Relaxed structures: Ge7Si

One point defect at a time was put into Ge7Si: Ge vacancy (site 2 of 7); Ge vacancy (site 3 of 7). The perfect cell has 32 atoms. Its lattice was held, and the atoms relaxed.

A neutral Ge vacancy (site 2 of 7) in Ge7Si (P3m1), 32-atom cell, spin-polarized, relaxed in PBEsol (GPAW):
{"group": "P3m1", "cell": {"a": 7.979, "c": 13.077}, "sites": [["Ge", "1a", 0, 0, 0.0905], ["Ge", "1a", 0, 0, 0.5591], ["Ge", "1b", "1/3", "2/3", 0.1585], ["Ge", "1b", "1/3", "2/3", 0.3489], ["Ge", "1c", "2/3", "1/3", 0.6565], ["Ge", "1c", "2/3", "1/3", 0.8469], ["Ge", "3d", 0.0001, 0.5, 0.0932], ["Ge", "3d", 0.0027, 0.5013, 0.5928], ["Ge", "3d", 0.161, 0.3219, 0.6512], ["Ge", "3d", 0.1653, 0.3307, 0.8446], ["Ge", "3d", 0.2977, 0.1488, 0.3543], ["Ge", "3d", 0.3308, 0.1654, 0.1613], ["Ge", "3d", 0.5032, 0.0064, 0.4047], ["Si", "1a", 0, 0, 0.9068], ["Si", "3d", 0.0005, 0.5002, 0.9066]]}

A neutral Ge vacancy (site 3 of 7) in Ge7Si (P3m1), 32-atom cell, relaxed in PBEsol (GPAW):
{"group": "P3m1", "cell": {"a": 7.979, "c": 13.077}, "sites": [["Ge", "1a", 0, 0, 0.4064], ["Ge", "1a", 0, 0, 0.5939], ["Ge", "1b", "1/3", "2/3", 0.1484], ["Ge", "1b", "1/3", "2/3", 0.3385], ["Ge", "1c", "2/3", "1/3", 0.659], ["Ge", "1c", "2/3", "1/3", 0.8493], ["Ge", "3d", 0.0009, 0.5004, 0.5938], ["Ge", "3d", 0.1622, 0.3244, 0.856], ["Ge", "3d", 0.1651, 0.3302, 0.6625], ["Ge", "3d", 0.2956, 0.1478, 0.1409], ["Ge", "3d", 0.3298, 0.1649, 0.3345], ["Ge", "3d", 0.5002, 0.0004, 0.403], ["Ge", "3d", 0.5032, 0.0063, 0.0923], ["Si", "1a", 0, 0, 0.9395], ["Si", "3d", 0.0014, 0.5007, 0.9086]]}
